Relaxed structures from a DFT study of Mg on Hf's site in HfZrO4 (Cmmm)

They can include metastable forms and reference structures, such as a clean host or a free molecule. Learned potentials proposed many of the starting structures, and made any amorphous part.

A periodic cell (Hf11MgO48Zr12, charge -2), relaxed in r2SCAN:
72
Lattice="6.855 -6.8707 0 -6.855 -6.8707 0 0 0 -9.7154" pbc="T T T"
Zr 0.001 -10.361 -8.098
O -3.435 -8.991 -8.094
O 3.436 -8.991 -8.093
O 0 -8.196 -8.096
Zr -3.484 -6.871 -8.122
Zr 3.481 -6.873 -8.121
O 0.001 -5.552 -8.097
O -3.434 -4.753 -8.094
O 3.436 -4.754 -8.094
Zr 0 -3.374 -8.099
O 0 -12.384 -8.033
O 0.003 -1.361 -8.025
Hf 0.001 -13.737 -6.515
O -1.354 -10.285 -6.47
O 1.356 -10.285 -6.47
O -4.764 -6.871 -6.461
O -2.082 -6.873 -6.482
Hf 0 -6.869 -6.494
O 2.084 -6.873 -6.483
O 4.766 -6.872 -6.463
O -1.354 -3.461 -6.47
O 1.356 -3.462 -6.469
Hf -3.426 -3.438 -6.477
Hf 3.428 -3.437 -6.477
O 0 -12.404 -4.861
Zr 0.001 -10.318 -4.857
O -3.435 -8.987 -4.858
O 3.436 -8.987 -4.858
O 0.001 -8.194 -4.858
Zr -3.398 -6.872 -4.858
Zr 3.4 -6.873 -4.857
O 0.001 -5.551 -4.858
O -3.435 -4.758 -4.859
O 3.436 -4.758 -4.859
Zr 0.001 -3.422 -4.858
O 0.001 -1.339 -4.857
O -4.765 -6.87 -3.254
O 4.765 -6.87 -3.255
O -1.354 -10.287 -3.246
O 1.356 -10.288 -3.247
O -2.081 -6.873 -3.235
Hf 0.002 -6.874 -3.224
O 2.084 -6.872 -3.235
O -1.354 -3.462 -3.248
O 1.356 -3.462 -3.247
Hf -3.426 -3.438 -3.239
Hf 3.428 -3.438 -3.239
Hf 0.001 -0.002 -3.194
O 0.001 -12.385 -1.681
O 0 -1.364 -1.694
Zr 0 -10.362 -1.617
O -3.434 -8.991 -1.623
O 3.435 -8.991 -1.624
O 0.001 -8.196 -1.62
Zr -3.479 -6.872 -1.595
Zr 3.486 -6.873 -1.59
O 0 -5.551 -1.621
O -3.432 -4.754 -1.622
O 3.434 -4.754 -1.622
Zr 0 -3.384 -1.618
Mg 0.001 -13.72 0
O -1.353 -10.299 -0.001
O 1.354 -10.3 0
O -4.75 -6.871 -0.002
O -2.086 -6.874 0
Hf 0.001 -6.871 0.001
O 2.086 -6.873 0
O 4.752 -6.872 0.001
Hf -3.427 -3.436 -0.001
O -1.353 -3.444 0
O 1.354 -3.445 -0.001
Hf 3.427 -3.437 0

A periodic cell (Hf11MgO48Zr12), relaxed in r2SCAN:
72
Lattice="6.855 -6.8707 0 -6.855 -6.8707 0 0 0 -9.7154" pbc="T T T"
O -1.337 -10.345 -9.684
O -2.192 -6.867 -9.708
O 4.69 -6.851 -9.704
Hf -3.408 -3.425 -9.712
O -5.308 -6.334 -8.981
O 0.434 -12.526 -8.228
Zr 0.067 -10.229 -8.125
O 3.409 -8.968 -8.094
O -3.467 -8.945 -8.123
O -0.001 -8.197 -8.111
Zr 3.398 -6.857 -8.132
O -0.039 -5.575 -8.107
O -3.346 -4.717 -8.074
O 3.393 -4.74 -8.104
Zr -0.002 -3.414 -8.101
Zr -3.434 -6.822 -8.041
O -0.107 -1.397 -8.035
O -1.326 -10.4 -6.556
Hf -3.431 -10.296 -6.495
O 1.358 -10.296 -6.477
Hf 3.448 -10.282 -6.471
Hf 0.016 -6.859 -6.474
O 2.074 -6.869 -6.463
O -2.108 -6.841 -6.481
O 4.783 -6.799 -6.52
O -1.344 -3.471 -6.452
O 1.356 -3.465 -6.475
Hf -0.015 -0.144 -6.46
O -4.794 -6.91 -6.428
O 0.011 -12.452 -4.877
Zr -0.009 -10.373 -4.875
O -3.404 -8.972 -4.876
O 3.459 -8.962 -4.853
O -0.022 -8.226 -4.896
Zr -3.479 -6.853 -4.899
Zr 3.465 -6.847 -4.874
O 0.014 -5.585 -4.852
O -3.449 -4.749 -4.855
O 3.436 -4.738 -4.863
Zr -0.001 -3.486 -4.852
O 0.008 -1.364 -4.859
Hf -3.429 -10.289 -3.251
O -1.356 -10.297 -3.255
O 1.341 -10.292 -3.256
O -2.032 -6.875 -3.317
O 2.11 -6.882 -3.26
O 4.786 -6.868 -3.251
O 1.359 -3.467 -3.251
Hf 3.422 -10.281 -3.242
Hf 0.089 -6.952 -3.25
Hf -6.836 -6.873 -3.177
O -4.725 -6.871 -3.212
O -1.356 -3.474 -3.248
Zr -3.228 -6.847 -1.782
O -0.023 -12.419 -1.673
O -0.046 -5.584 -1.657
O 0.024 -1.379 -1.683
Zr -0.01 -10.403 -1.625
O 3.446 -8.981 -1.624
O -3.461 -8.931 -1.597
O -0.064 -8.209 -1.616
Zr 3.475 -6.856 -1.612
O -3.452 -4.779 -1.611
O 3.439 -4.734 -1.636
Zr 0.008 -3.413 -1.628
Mg 6.651 -7.038 -0.07
Hf -3.424 -10.306 -0.004
O 1.365 -10.273 -0.029
O 2.034 -6.859 -0.033
Hf -0.017 -6.844 -0.033
O -1.345 -3.451 -0.022
O 1.349 -3.464 -0.004

A periodic cell (Hf11MgO48Zr12, charge +2), relaxed in r2SCAN:
72
Lattice="6.855 -6.8707 0 -6.855 -6.8707 0 0 0 -9.7154" pbc="T T T"
O -1.351 -10.34 -9.691
O -2.176 -6.868 -9.701
O 4.693 -6.854 -9.71
O -5.327 -6.318 -8.93
O 0.457 -12.515 -8.221
Zr 0.028 -10.192 -8.127
O 3.399 -8.973 -8.095
O -3.473 -8.946 -8.126
O -0.011 -8.18 -8.11
Zr 3.405 -6.857 -8.136
O -0.026 -5.563 -8.106
O -3.379 -4.738 -8.09
O 3.39 -4.743 -8.104
Zr -0.007 -3.424 -8.108
O -0.059 -1.366 -8.076
Zr -3.382 -6.849 -8.01
O -1.342 -10.384 -6.548
O 1.344 -10.308 -6.493
Hf 3.421 -10.28 -6.473
Hf 0.04 -6.853 -6.471
O 2.089 -6.869 -6.462
O -2.085 -6.844 -6.466
O 4.809 -6.826 -6.529
O 1.343 -3.45 -6.482
O -1.358 -3.446 -6.472
Hf 3.414 -3.428 -6.491
O -4.776 -6.922 -6.422
Hf 0.009 -0.148 -6.43
O 0.016 -12.454 -4.885
Zr -0.032 -10.368 -4.876
O -3.409 -8.975 -4.873
O 3.444 -8.969 -4.857
O -0.002 -8.229 -4.899
Zr -3.468 -6.86 -4.88
Zr 3.481 -6.85 -4.875
O 0.019 -5.578 -4.854
O -3.446 -4.754 -4.864
O 3.433 -4.744 -4.866
Zr -0.018 -3.489 -4.849
O 0.021 -1.368 -4.847
Hf -3.44 -10.287 -3.25
O -1.363 -10.304 -3.251
O 1.332 -10.309 -3.261
O -2.018 -6.879 -3.315
O 2.119 -6.882 -3.271
O 1.346 -3.465 -3.257
Hf 3.409 -10.296 -3.244
Hf 0.099 -6.953 -3.249
Hf -6.822 -6.862 -3.172
O -4.719 -6.868 -3.2
O 4.802 -6.87 -3.249
O -1.368 -3.477 -3.25
Zr -3.207 -6.855 -1.773
O -0.011 -12.422 -1.653
O -0.035 -5.58 -1.659
O 0.025 -1.385 -1.691
Zr -0.017 -10.394 -1.624
O 3.435 -8.982 -1.633
O -3.465 -8.934 -1.599
O -0.051 -8.208 -1.616
Zr 3.468 -6.857 -1.617
O -3.46 -4.783 -1.605
O 3.426 -4.739 -1.638
Zr -0.01 -3.422 -1.633
Mg 6.635 -7.038 -0.096
O 1.35 -10.268 -0.019
Hf 3.427 -10.285 -0.009
O 2.039 -6.868 -0.03
Hf -0.005 -6.838 -0.036
O 1.34 -3.455 -0.007
O -1.359 -3.443 -0.014
Hf 3.422 -3.438 -0.011

A periodic cell (Hf11MgO48Zr12, charge +1, atomic moments summing to 0.9 μB), relaxed in r2SCAN:
72
Lattice="6.855 -6.8707 0 -6.855 -6.8707 0 0 0 -9.7154" pbc="T T T"
O -1.34 -10.343 -9.683
O -2.179 -6.864 -9.698
O 4.685 -6.847 -9.709
O -5.391 -6.313 -8.946
O 0.441 -12.52 -8.233
Zr 0.035 -10.143 -8.126
O 3.409 -8.976 -8.097
O -3.464 -8.939 -8.126
O -0.021 -8.161 -8.104
Zr 3.416 -6.856 -8.13
O -0.03 -5.562 -8.099
O -3.401 -4.758 -8.102
O 3.393 -4.741 -8.102
Zr 0.01 -3.431 -8.112
O -0.024 -1.334 -8.106
Zr -3.324 -6.853 -7.983
O -1.331 -10.389 -6.554
O 1.348 -10.313 -6.503
Hf 3.429 -10.283 -6.476
O 2.099 -6.867 -6.462
Hf 0.061 -6.839 -6.453
O 4.827 -6.827 -6.529
O -1.347 -3.436 -6.484
O 1.348 -3.444 -6.48
Hf 3.42 -3.435 -6.49
O -4.756 -6.927 -6.435
O -2.072 -6.851 -6.446
Hf 0.018 -0.164 -6.397
O 0.039 -12.464 -4.883
Zr -0.014 -10.368 -4.877
O -3.4 -8.976 -4.874
O 3.454 -8.975 -4.863
O 0.004 -8.226 -4.896
Zr -3.484 -6.861 -4.858
Zr 3.49 -6.855 -4.874
O -3.443 -4.757 -4.869
O 3.443 -4.745 -4.868
Zr -0.012 -3.496 -4.853
O 0.022 -5.581 -4.845
O 0.019 -1.369 -4.837
Hf -3.433 -10.292 -3.25
O -1.351 -10.309 -3.255
O 1.336 -10.303 -3.257
O -2.025 -6.881 -3.299
O 2.12 -6.885 -3.27
O 1.351 -3.466 -3.258
Hf 3.415 -10.299 -3.247
Hf 0.1 -6.957 -3.241
Hf -6.824 -6.861 -3.152
O -4.721 -6.869 -3.196
O 4.798 -6.866 -3.246
O -1.358 -3.475 -3.249
Zr -3.21 -6.858 -1.772
O -0.04 -5.577 -1.657
O 0.036 -1.373 -1.673
O -0.01 -12.43 -1.635
Zr -0.006 -10.404 -1.625
O 3.442 -8.986 -1.634
O -3.461 -8.934 -1.594
O -0.057 -8.205 -1.606
Zr 3.468 -6.856 -1.617
O -3.468 -4.789 -1.597
O 3.435 -4.736 -1.637
Zr 0.004 -3.407 -1.632
Mg 6.595 -7.039 -0.122
O 1.354 -10.268 -0.01
Hf 3.441 -10.28 -0.01
O 2.042 -6.862 -0.025
Hf 0.003 -6.819 -0.045
O 1.348 -3.463 -0.005
O -1.346 -3.443 -0.011
Hf 3.429 -3.442 -0.008

A periodic cell (Hf23MgO96Zr24, charge -2), relaxed in r2SCAN:
144
Lattice="-13.71 0 0 -6.855 -6.8707 9.7154 -6.855 6.8707 9.7154" pbc="T T T"
O -8.936 0.001 0.001
Hf -6.855 0.001 0.001
O -4.774 0.001 0
O -2.105 0.001 0.001
Zr -10.34 0.001 1.588
Zr -3.372 0.001 1.589
O -15.796 0.001 3.25
Hf -13.71 0.003 3.165
O -11.624 0.002 3.25
O -8.936 0.001 3.233
Hf -6.856 0.001 3.244
O -4.774 0.001 3.234
Zr -10.268 0.001 4.839
Zr -3.442 0.001 4.839
Zr -13.71 -3.429 4.851
Zr -6.855 -3.44 4.866
O -10.285 -2.113 4.856
O -3.425 -2.113 4.856
O -13.71 -1.329 4.861
O -6.855 -1.322 4.858
O -13.71 1.331 4.862
O -6.855 1.323 4.858
O -10.285 2.115 4.856
O -3.425 2.115 4.856
Zr -13.71 3.432 4.851
Zr -6.855 3.441 4.866
Hf -13.71 0.001 6.447
Hf -17.139 -3.433 6.478
O -15.056 -3.435 6.479
O -12.364 -3.435 6.48
Hf -10.281 -3.433 6.478
O -8.208 -3.416 6.471
O -5.502 -3.417 6.471
O -15.795 0.001 6.474
O -11.625 0.001 6.474
O -8.94 0.001 6.48
Hf -6.855 0.001 6.502
O -4.77 0.001 6.48
Hf -17.14 3.435 6.478
O -15.056 3.438 6.48
O -12.364 3.437 6.48
Hf -10.28 3.435 6.478
O -8.208 3.417 6.471
O -5.502 3.417 6.471
O -6.855 -5.514 8.046
O -6.855 5.514 8.041
O -13.71 -5.543 8.099
O -17.14 -4.75 8.094
O -10.28 -4.75 8.094
Zr -6.855 -3.494 8.103
Zr -13.71 -3.434 8.097
O -17.131 -2.109 8.098
O -10.29 -2.109 8.098
O -13.71 -1.32 8.094
O -6.855 -1.324 8.097
Zr -17.137 0.001 8.094
Zr -10.284 0.001 8.095
O -13.71 1.322 8.095
O -6.855 1.325 8.097
O -17.13 2.112 8.098
O -10.29 2.112 8.098
Zr -13.71 3.435 8.097
Zr -6.855 3.497 8.103
O -17.141 4.752 8.094
O -10.279 4.752 8.094
O -13.71 5.545 8.099
O -18.46 -6.869 9.715
Mg -6.855 -6.86 9.716
O -19.212 -3.424 9.716
Hf -17.143 -3.438 9.716
O -15.057 -3.432 9.716
O -12.363 -3.433 9.716
Hf -10.277 -3.438 9.716
O -8.208 -3.424 9.716
O -18.477 0.001 9.716
O -15.788 0.001 9.716
Hf -13.71 0.001 9.716
O -11.632 0.001 9.716
O -8.943 0.001 9.716
Hf -6.855 0.002 9.716
O -19.212 3.426 9.716
Hf -17.143 3.44 9.716
O -15.057 3.435 9.716
O -12.363 3.435 9.716
Hf -10.277 3.44 9.716
O -8.208 3.427 9.716
O -13.71 -5.543 11.333
O -17.14 -4.75 11.338
O -10.28 -4.75 11.338
Zr -20.565 -3.494 11.329
Zr -13.71 -3.434 11.336
O -17.131 -2.109 11.334
O -10.29 -2.109 11.334
O -20.565 -1.323 11.335
O -13.71 -1.32 11.337
Zr -17.136 0.001 11.338
Zr -10.283 0.001 11.338
O -20.565 1.326 11.335
O -13.71 1.322 11.338
O -17.13 2.112 11.334
O -10.289 2.112 11.334
Zr -13.71 3.435 11.336
Zr -20.565 3.499 11.329
O -17.141 4.752 11.338
O -10.28 4.752 11.338
O -13.71 5.545 11.333
O -20.565 -5.513 11.387
O -20.564 5.515 11.391
Hf -20.565 0.002 12.93
O -21.918 -3.416 12.961
O -19.212 -3.416 12.961
Hf -17.139 -3.433 12.954
O -15.056 -3.435 12.952
O -12.364 -3.435 12.953
Hf -10.281 -3.433 12.954
O -22.65 0.001 12.952
O -18.48 0.001 12.952
O -15.795 0.001 12.958
Hf -13.71 0.001 12.986
O -11.625 0.001 12.958
O -21.918 3.418 12.961
O -19.212 3.417 12.961
Hf -17.139 3.435 12.954
O -15.056 3.437 12.952
O -12.364 3.437 12.953
Hf -10.281 3.435 12.954
O -17.135 -2.113 14.576
O -10.286 -2.113 14.577
O -20.565 -1.321 14.574
O -13.71 -1.329 14.571
Zr -23.978 0.001 14.593
Zr -17.151 0.001 14.594
O -20.565 1.323 14.574
O -13.71 1.331 14.57
O -17.135 2.115 14.576
O -10.285 2.115 14.576
O -22.646 0.001 16.199
Hf -20.565 0.001 16.188
O -18.484 0.001 16.199
O -15.795 0.002 16.182
O -11.624 0.002 16.182
Hf -13.71 0.001 16.268
Zr -24.048 0.001 17.843
Zr -17.08 0.001 17.843

A periodic cell (Hf23MgO96Zr24), relaxed in r2SCAN:
144
Lattice="-13.71 0 0 -6.855 -6.8707 9.7154 -6.855 6.8707 9.7154" pbc="T T T"
O -9.062 0.006 0.014
Hf -6.884 -0.001 0.01
O -2.155 0.01 0.02
Zr -3.441 -0.01 1.596
Zr -10.287 0.054 1.721
Hf -13.699 -0.142 3.244
O -15.769 0.07 3.21
O -11.627 -0.037 3.334
O -8.951 0.025 3.261
Hf -6.84 0.001 3.255
O -4.778 -0.005 3.254
Zr -17.119 0.008 4.845
Zr -13.705 3.386 4.847
O -17.115 -2.11 4.852
O -10.274 -2.104 4.87
O -13.721 -1.356 4.873
O -6.867 -1.33 4.851
Zr -10.275 0.014 4.907
O -13.704 1.292 4.855
O -6.857 1.315 4.861
O -17.125 2.118 4.87
O -10.275 2.127 4.862
Zr -6.841 3.436 4.867
O -15.059 -3.457 6.483
O -12.361 -3.454 6.48
Hf -17.145 -3.416 6.474
Hf -10.274 -3.432 6.479
O -8.203 -3.434 6.474
O -5.503 -3.422 6.47
O -15.784 0.002 6.476
Hf -13.71 0.004 6.486
O -11.629 -0.005 6.5
O -8.926 -0.001 6.506
Hf -6.84 -0.028 6.491
O -4.755 -0.005 6.465
Hf -17.141 3.443 6.474
O -15.057 3.438 6.473
O -12.367 3.431 6.475
Hf -10.273 3.439 6.487
O -8.198 3.424 6.473
O -5.493 3.42 6.471
O -6.861 -5.547 8.05
O -13.766 -5.571 8.086
O -17.151 -4.774 8.106
O -10.276 -4.758 8.091
Zr -6.854 -3.53 8.096
Zr -13.699 -3.44 8.097
O -17.111 -2.11 8.098
O -10.27 -2.118 8.108
O -13.711 -1.331 8.1
O -6.85 -1.334 8.104
Zr -17.13 0.008 8.092
Zr -10.276 -0.004 8.108
O -13.715 1.317 8.101
O -6.834 1.313 8.085
O -17.127 2.133 8.095
O -10.29 2.11 8.101
Zr -13.712 3.423 8.096
Zr -6.85 3.47 8.099
O -17.176 4.808 8.114
O -10.285 4.757 8.101
O -13.766 5.544 8.1
O -6.814 5.506 8.055
O -12.351 -3.451 9.713
Hf -10.262 -3.451 9.717
O -19.186 -3.405 9.699
Hf -17.111 -3.425 9.729
O -15.039 -3.432 9.715
O -18.472 0.013 9.711
O -15.79 0.009 9.717
Hf -13.712 -0.009 9.729
O -11.627 -0.008 9.719
O -8.923 -0.005 9.713
Hf -6.838 0.02 9.681
O -19.221 3.42 9.725
O -15.065 3.445 9.713
O -12.371 3.441 9.714
Hf -10.283 3.435 9.717
O -8.21 3.414 9.704
Hf -17.148 3.451 9.721
Mg -7.051 6.718 9.654
O -8.175 -3.488 9.757
O -19.019 -6.328 10.448
O -20.119 -5.651 11.214
O -13.741 -5.553 11.334
O -10.313 -4.766 11.331
Zr -20.483 -3.357 11.311
Zr -13.688 -3.434 11.34
O -17.137 -2.09 11.333
O -10.257 -2.121 11.337
O -20.534 -1.331 11.329
O -13.707 -1.328 11.337
Zr -17.141 0.023 11.333
Zr -10.261 -0.006 11.306
O -20.568 1.3 11.337
O -13.717 1.32 11.336
O -17.133 2.138 11.339
O -10.286 2.104 11.332
Zr -13.717 3.428 11.336
Zr -20.583 3.453 11.332
O -10.289 4.748 11.347
O -17.192 4.805 11.318
O -13.748 5.551 11.335
O -17.048 -4.712 11.373
O -20.667 5.477 11.402
O -21.872 -3.546 12.89
Hf -10.263 -3.459 12.943
O -22.644 -0.005 12.948
O -11.632 -0.003 12.915
O -15.068 3.447 12.949
O -12.342 -3.456 12.952
O -19.193 -3.424 12.963
Hf -17.106 -3.397 12.973
O -15.033 -3.408 12.961
Hf -20.554 0.01 12.95
O -18.476 0.002 12.96
O -15.791 0.002 12.952
Hf -13.725 -0.005 12.978
O -21.923 3.376 12.979
O -19.225 3.425 12.967
O -12.369 3.435 12.952
Hf -10.286 3.423 12.953
Hf -17.151 3.464 12.958
Zr -10.337 -0.002 14.499
O -23.97 -2.113 14.554
O -17.123 -2.094 14.595
O -20.563 -1.349 14.558
O -13.679 -1.33 14.567
Zr -17.111 0.015 14.58
O -20.544 1.295 14.582
O -13.693 1.319 14.57
O -17.135 2.124 14.565
O -10.299 2.104 14.581
Zr -20.572 3.389 14.579
Zr -13.717 3.421 14.575
O -22.606 -0.004 16.116
Hf -20.483 -0.041 16.181
O -18.467 -0.002 16.194
O -15.78 -0.004 16.195
O -11.582 0 16.199
Hf -13.689 -0.007 16.26
Zr -23.811 0.025 17.643
Zr -17.093 0.002 17.837
O -18.536 -0.005 19.418

A periodic cell (Hf11MgO48Zr12), relaxed in HSE06:
72
Lattice="6.855 -6.8707 0 -6.855 -6.8707 0 0 0 -9.7154" pbc="T T T"
O -1.322 -10.347 -9.684
O -2.226 -6.863 -9.705
O 4.684 -6.849 -9.706
Hf -3.409 -3.429 -9.714
O -5.325 -6.329 -9.002
O 0.454 -12.533 -8.239
Zr 0.07 -10.222 -8.131
O 3.41 -8.964 -8.098
O -3.473 -8.932 -8.121
O -0.008 -8.208 -8.111
Zr 3.409 -6.857 -8.131
O -0.041 -5.572 -8.105
O -3.353 -4.727 -8.071
O 3.397 -4.745 -8.107
Zr -0.002 -3.412 -8.104
Zr -3.437 -6.816 -8.029
O -0.11 -1.408 -8.047
O -1.311 -10.399 -6.561
Hf -3.428 -10.295 -6.496
O 1.348 -10.299 -6.486
Hf 3.45 -10.281 -6.471
Hf 0.02 -6.86 -6.472
O 2.089 -6.87 -6.465
O -2.12 -6.847 -6.483
O 4.779 -6.808 -6.518
O -1.331 -3.47 -6.452
O 1.345 -3.463 -6.476
Hf -0.007 -0.152 -6.47
O -4.769 -6.915 -6.42
O 0.016 -12.447 -4.885
Zr -0.008 -10.377 -4.882
O -3.4 -8.967 -4.874
O 3.458 -8.954 -4.855
O -0.019 -8.231 -4.89
Zr -3.471 -6.857 -4.892
Zr 3.466 -6.845 -4.873
O 0.011 -5.579 -4.852
O -3.444 -4.758 -4.855
O 3.438 -4.745 -4.866
Zr 0 -3.485 -4.853
O 0.011 -1.373 -4.864
Hf -3.428 -10.292 -3.251
O -1.342 -10.303 -3.261
O 1.33 -10.296 -3.261
O -2.056 -6.874 -3.285
O 2.12 -6.88 -3.259
O 1.347 -3.466 -3.251
Hf 3.421 -10.28 -3.243
Hf -6.838 -6.871 -3.174
O -4.713 -6.871 -3.216
Hf 0.092 -6.947 -3.242
O 4.772 -6.869 -3.248
O -1.343 -3.468 -3.249
Zr -3.244 -6.848 -1.772
O -0.025 -12.416 -1.669
O 0.025 -1.374 -1.664
Zr -0.009 -10.412 -1.63
O 3.449 -8.973 -1.623
O -3.464 -8.923 -1.602
O -0.067 -8.214 -1.615
Zr 3.477 -6.855 -1.609
O -0.049 -5.574 -1.649
O -3.46 -4.786 -1.615
O 3.441 -4.74 -1.633
Zr 0.007 -3.4 -1.627
Mg 6.642 -7.036 -0.063
Hf -3.424 -10.299 -0.004
O 1.353 -10.262 -0.031
O 2.047 -6.86 -0.028
Hf -0.017 -6.845 -0.034
O -1.335 -3.455 -0.021
O 1.339 -3.46 -0.005

A periodic cell (Hf11MgO48Zr12, charge -2), relaxed in HSE06:
72
Lattice="6.855 -6.8707 0 -6.855 -6.8707 0 0 0 -9.7154" pbc="T T T"
Mg 0 -13.727 -9.714
Zr 0.001 -10.368 -8.098
O -3.435 -8.985 -8.094
O 3.436 -8.984 -8.095
O 0.001 -8.205 -8.097
Zr -3.487 -6.873 -8.129
Zr 3.486 -6.872 -8.124
O 0.001 -5.541 -8.097
O -3.434 -4.761 -8.094
O 3.436 -4.76 -8.095
Zr 0.001 -3.368 -8.099
O 0.001 -12.377 -8.042
O 0.002 -1.369 -8.035
Hf -0.001 -13.74 -6.528
O -1.342 -10.287 -6.47
O 1.344 -10.287 -6.47
O -4.751 -6.871 -6.466
O -2.095 -6.872 -6.482
Hf 0 -6.869 -6.494
O 2.096 -6.872 -6.482
O 4.753 -6.872 -6.465
O -1.342 -3.459 -6.47
O 1.344 -3.459 -6.47
Hf -3.426 -3.437 -6.478
Hf 3.428 -3.437 -6.478
O 0.001 -12.403 -4.86
Zr 0.001 -10.324 -4.858
O -3.434 -8.981 -4.858
O 3.436 -8.981 -4.858
O 0.001 -8.203 -4.858
Zr -3.401 -6.873 -4.859
Zr 3.403 -6.872 -4.856
O 0 -5.543 -4.858
O -3.434 -4.764 -4.859
O 3.436 -4.764 -4.858
Zr 0.001 -3.418 -4.859
O 0.001 -1.341 -4.858
O -4.75 -6.87 -3.251
O 4.754 -6.871 -3.251
O -1.342 -10.288 -3.246
O 1.343 -10.289 -3.246
O -2.095 -6.873 -3.234
Hf 0.002 -6.872 -3.224
O 2.096 -6.872 -3.235
O -1.342 -3.46 -3.247
O 1.343 -3.46 -3.247
Hf -3.427 -3.437 -3.238
Hf 3.427 -3.438 -3.239
Hf 0.003 -0.002 -3.185
O 0 -12.379 -1.672
O 0 -1.369 -1.683
Zr 0 -10.37 -1.617
O -3.434 -8.985 -1.623
O 3.436 -8.985 -1.622
O 0.001 -8.206 -1.62
Zr -3.484 -6.873 -1.587
Zr 3.488 -6.872 -1.589
O 0 -5.54 -1.619
O -3.433 -4.76 -1.621
O 3.436 -4.76 -1.621
Zr 0.001 -3.374 -1.617
O -1.34 -10.299 -0.001
O 1.342 -10.299 0
O -4.741 -6.871 -0.001
O -2.095 -6.873 0
Hf 0.001 -6.871 0.001
O 2.098 -6.873 -0.001
O 4.74 -6.872 -0.001
Hf -3.427 -3.437 0
O -1.341 -3.445 0
O 1.342 -3.446 -0.001
Hf 3.428 -3.436 0

A periodic cell (Hf11MgO48Zr12, charge -1, net moment 1 μB), relaxed in HSE06:
72
Lattice="6.855 -6.8707 0 -6.855 -6.8707 0 0 0 -9.7154" pbc="T T T"
O -1.335 -10.309 -9.691
O 1.337 -10.308 -9.691
O -4.748 -6.86 -9.701
O 4.751 -6.859 -9.701
O 0.001 -12.403 -8.105
Zr 0.001 -10.145 -8.103
O -3.427 -8.983 -8.092
O 3.428 -8.983 -8.092
O 0.001 -8.147 -8.102
Zr -3.462 -6.874 -8.129
Zr 3.464 -6.875 -8.129
O 0.001 -5.527 -8.092
O -3.421 -4.765 -8.098
O 3.423 -4.765 -8.098
Zr 0 -3.376 -8.103
O 0.001 -1.361 -8.034
O -1.333 -10.32 -6.505
O 1.335 -10.321 -6.505
O -2.092 -6.864 -6.475
O 2.094 -6.864 -6.475
O -4.779 -6.841 -6.488
Hf 0.001 -6.824 -6.465
O 4.78 -6.84 -6.489
O -1.337 -3.459 -6.465
O 1.338 -3.459 -6.465
Hf -3.419 -3.45 -6.483
Hf 3.42 -3.45 -6.483
Hf 0.001 -0.132 -6.417
O 0 -12.425 -4.858
Zr 0.001 -10.351 -4.87
O -3.434 -8.977 -4.873
O 3.435 -8.977 -4.873
O 0.002 -8.219 -4.882
Zr -3.399 -6.867 -4.854
Zr 3.401 -6.868 -4.854
O -3.442 -4.762 -4.854
O 3.443 -4.762 -4.854
O 0.001 -5.553 -4.837
Zr 0 -3.47 -4.845
O 0.001 -1.37 -4.829
O -4.756 -6.878 -3.251
O 4.757 -6.878 -3.251
Hf 0.001 -13.732 -3.158
Hf -3.424 -10.297 -3.238
O -1.329 -10.289 -3.25
O 1.331 -10.289 -3.249
Hf 3.426 -10.297 -3.238
O -2.098 -6.885 -3.24
Hf 0.001 -6.932 -3.225
O 2.1 -6.885 -3.24
O -1.343 -3.456 -3.246
O 1.345 -3.455 -3.246
O 0.001 -12.382 -1.662
O 0.001 -5.544 -1.654
O 0.001 -1.377 -1.678
Zr 0.001 -10.376 -1.607
O -3.431 -8.98 -1.615
O 3.432 -8.981 -1.615
O 0 -8.206 -1.597
Zr -3.49 -6.867 -1.59
Zr 3.492 -6.867 -1.589
O -3.444 -4.757 -1.627
O 3.446 -4.757 -1.628
Zr 0.001 -3.381 -1.619
O -2.093 -6.862 -0.006
O 2.094 -6.862 -0.006
Hf 0.001 -6.795 -0.034
Hf -3.419 -3.444 0
O -1.339 -3.45 -0.002
O 1.34 -3.45 -0.002
Hf 3.42 -3.445 0
Mg 0.001 -0.079 -0.041

A periodic cell (Hf11MgO48Zr12, charge +2), relaxed in HSE06:
72
Lattice="6.855 -6.8707 0 -6.855 -6.8707 0 0 0 -9.7154" pbc="T T T"
O -1.309 -10.344 -9.684
O -2.206 -6.877 -9.685
O -1.302 -3.376 -9.681
O -5.726 -6.764 -8.723
O 0.332 -1.038 -8.289
O 0.392 -12.557 -8.158
Zr 0.08 -10.173 -8.131
O 3.385 -8.978 -8.102
O -3.469 -8.938 -8.128
O -0.021 -8.188 -8.098
Zr 3.367 -6.867 -8.131
O -0.025 -5.571 -8.101
O -3.459 -4.798 -8.124
O 3.378 -4.759 -8.1
Zr 0.083 -3.6 -8.133
Zr -3.317 -6.867 -7.94
O -1.3 -10.394 -6.559
O -1.298 -3.343 -6.564
Hf -3.41 -10.307 -6.49
O 1.345 -10.294 -6.48
O 4.808 -6.878 -6.54
Hf -3.411 -3.422 -6.489
O 1.342 -3.414 -6.494
O -4.752 -6.897 -6.404
O -2.071 -6.871 -6.448
Hf 0.068 -6.883 -6.431
O 2.102 -6.874 -6.448
Hf 6.836 -6.884 -6.299
O 0.016 -12.418 -4.851
Zr -0.016 -10.296 -4.87
O -3.389 -8.974 -4.872
O 3.456 -8.978 -4.87
O -0.007 -8.21 -4.873
Zr 3.499 -6.87 -4.861
O -0.003 -5.544 -4.88
O -3.394 -4.77 -4.882
O 3.45 -4.764 -4.881
Zr -0.018 -3.453 -4.872
Zr -3.487 -6.87 -4.848
O 0.015 -1.338 -4.831
O -1.337 -10.307 -3.254
O 1.33 -10.314 -3.267
Hf 3.422 -10.309 -3.254
O -2.039 -6.867 -3.294
O 2.109 -6.869 -3.291
O -1.337 -3.469 -3.259
O 1.331 -3.463 -3.275
Hf 3.423 -3.438 -3.256
O -4.711 -6.864 -3.194
Hf 0.08 -6.878 -3.25
O 4.775 -6.866 -3.227
Hf -6.826 -6.865 -3.149
Zr -3.209 -6.871 -1.767
O 0.012 -1.372 -1.689
O 0.001 -12.412 -1.636
Zr 0.001 -10.387 -1.635
O 3.434 -8.988 -1.644
O -3.455 -8.936 -1.604
O -0.061 -8.2 -1.643
Zr 3.396 -6.866 -1.63
O -0.065 -5.563 -1.631
O -3.446 -4.806 -1.595
O 3.429 -4.754 -1.639
Zr 0.008 -3.397 -1.646
Mg 6.435 -6.946 -0.285
Hf -0.031 -6.898 -0.067
Hf -3.399 -10.319 -0.014
O 1.354 -10.267 -0.031
O 2.008 -6.875 -0.021
O 4.596 -6.865 -0.002
O 1.352 -3.478 -0.03
Hf -3.399 -3.414 -0.013
